Orthorhombic Hf2Pd2LiAg from first principles

This crystal was modelled from ZrPdAg (I4mm) by replacing 50% of the Ag by Li in an ordered pattern, then replacing Zr by Hf.

Method
We optimised the atoms and lattice with plane-wave r2SCAN, keeping the symmetry. For comparison we relaxed it with the hybrid HSE06, PBEsol and the machine-learned potential MACE-MPA-0.

Computing times, on virtual CPUs of a shared AMD EPYC server
Method | k-points | One run
r2SCAN | 7×8×8 | 83 s on 1 CPU
PBEsol | 7×8×8 | 52 s on 1 CPU
r2SCAN+D3(BJ)-ATM | 7×8×8 | 56 s on 1 CPU
HSE06 | 6×7×7 | 93 s on 4 CPUs
MACE-MPA-0 | n/a | under 1 s on 1 CPU
One run is the wall time to compute the 6-atom cell from scratch, at fixed geometry with those k-points, plus any analysis of its bands, orbitals and charges, which differs between methods.

HSE06 tends to make a metal's bands too wide and its moments too large, so a GGA is often nearer to measurement. The density of states is a broadened average over interpolated bands, and can be 20% or more from the value at the Fermi level itself.

Structure
data_Hf2Pd2LiAg
_symmetry_space_group_name_H-M 'Amm2'
_symmetry_Int_Tables_number 38
_cell_length_a 4.855
_cell_length_b 4.873
_cell_length_c 8.721
_cell_angle_alpha 90
_cell_angle_beta 90
_cell_angle_gamma 90
loop_
_atom_site_label
_atom_site_fract_x
_atom_site_fract_y
_atom_site_fract_z
Hf1 0 0 0.0062
Hf2 0.5 0 0.4967
Pd1 0 0 0.6633
Pd2 0.5 0 0.1473
Li1 0.5 0 0.8125
Ag1 0 0 0.3303

Stability
At 0 K, r2SCAN finds no imaginary vibration at the zone centre, though MACE-MPA-0 finds a vibration that is very soft or unstable.

Properties
Property | r2SCAN | HSE06 | PBEsol | MACE-MPA-0
Formation energy (eV/atom) | −0.415 | −0.494 | −0.426 | −0.414
Volume per atom (Å³) | 17.19 | 17.29 | 16.83 | 17.52
Bulk modulus (GPa) | n/a | 122 | 130 | n/a
Density of states at E_F (states/eV per atom) | 0.34 | 0.27 | 0.38 | n/a
Shear modulus (GPa) | n/a | 55 | 51 | n/a
Debye temperature from elasticity (K) | n/a | 289 | 277 | n/a
Highest phonon at Γ (cm⁻¹) | 464 | 469 | 468 | 436

It has no band gap in r2SCAN. It has none in HSE06 either.